Relaxed structures: Mg3Zn4S3Se4

Biaxial strain was applied to Mg3Zn4S3Se4 in the (001) plane. Positive strain is tensile. Indices refer to the conventional cell of the ordered crystal (Imm2). The atoms and the rest of the lattice relaxed, so that the only stress is the imposed one.

Mg3Zn4S3Se4 (Imm2), -1.5% biaxial strain in the (001) plane, relaxed in PBEsol (VASP):
{"group": "Imm2", "cell": {"a": 3.927, "b": 3.927, "c": 40.324}, "sites": [["Mg", "2b", 0, 0.5, 0.2825], ["Mg", "2b", 0, 0.5, 0.4331], ["Mg", "2b", 0, 0.5, 0.7107], ["S", "2a", 0, 0, 0.1749], ["S", "2a", 0, 0, 0.469], ["S", "2a", 0, 0, 0.7465], ["Se", "2a", 0, 0, 0.0365], ["Se", "2a", 0, 0, 0.3223], ["Se", "2a", 0, 0, 0.6075], ["Se", "2a", 0, 0, 0.8934], ["Zn", "2b", 0, 0.5, 0.0008], ["Zn", "2b", 0, 0.5, 0.1431], ["Zn", "2b", 0, 0.5, 0.5719], ["Zn", "2b", 0, 0.5, 0.8578]]}

Mg3Zn4S3Se4 (Imm2), -3% biaxial strain in the (001) plane, relaxed in PBEsol (VASP):
{"group": "Imm2", "cell": {"a": 3.867, "b": 3.868, "c": 41.048}, "sites": [["Mg", "2a", 0, 0, 0.2826], ["Mg", "2a", 0, 0, 0.433], ["Mg", "2a", 0, 0, 0.7108], ["S", "2b", 0, 0.5, 0.1749], ["S", "2b", 0, 0.5, 0.4689], ["S", "2b", 0, 0.5, 0.7466], ["Se", "2b", 0, 0.5, 0.0365], ["Se", "2b", 0, 0.5, 0.3223], ["Se", "2b", 0, 0.5, 0.6074], ["Se", "2b", 0, 0.5, 0.8933], ["Zn", "2a", 0, 0, 0.0009], ["Zn", "2a", 0, 0, 0.143], ["Zn", "2a", 0, 0, 0.5719], ["Zn", "2a", 0, 0, 0.8578]]}

Mg3Zn4S3Se4 (Imm2), -4.5% biaxial strain in the (001) plane, relaxed in PBEsol (VASP):
{"group": "Imm2", "cell": {"a": 3.808, "b": 3.808, "c": 41.745}, "sites": [["Mg", "2a", 0, 0, 0.2828], ["Mg", "2a", 0, 0, 0.4329], ["Mg", "2a", 0, 0, 0.7108], ["S", "2b", 0, 0.5, 0.1749], ["S", "2b", 0, 0.5, 0.4689], ["S", "2b", 0, 0.5, 0.7467], ["Se", "2b", 0, 0.5, 0.0365], ["Se", "2b", 0, 0.5, 0.3223], ["Se", "2b", 0, 0.5, 0.6074], ["Se", "2b", 0, 0.5, 0.8933], ["Zn", "2a", 0, 0, 0.0009], ["Zn", "2a", 0, 0, 0.143], ["Zn", "2a", 0, 0, 0.5719], ["Zn", "2a", 0, 0, 0.8578]]}

Mg3Zn4S3Se4 (Imm2), -4.5% biaxial strain in the (001) plane, other dimensions held, relaxed in PBEsol (VASP):
{"group": "Imm2", "cell": {"a": 3.808, "b": 3.808, "c": 39.572}, "sites": [["Mg", "2b", 0, 0.5, 0.2824], ["Mg", "2b", 0, 0.5, 0.433], ["Mg", "2b", 0, 0.5, 0.7109], ["S", "2a", 0, 0, 0.1752], ["S", "2a", 0, 0, 0.4687], ["S", "2a", 0, 0, 0.7466], ["Se", "2a", 0, 0, 0.0364], ["Se", "2a", 0, 0, 0.3221], ["Se", "2a", 0, 0, 0.6076], ["Se", "2a", 0, 0, 0.8934], ["Zn", "2b", 0, 0.5, 0.0006], ["Zn", "2b", 0, 0.5, 0.1434], ["Zn", "2b", 0, 0.5, 0.572], ["Zn", "2b", 0, 0.5, 0.8577]]}
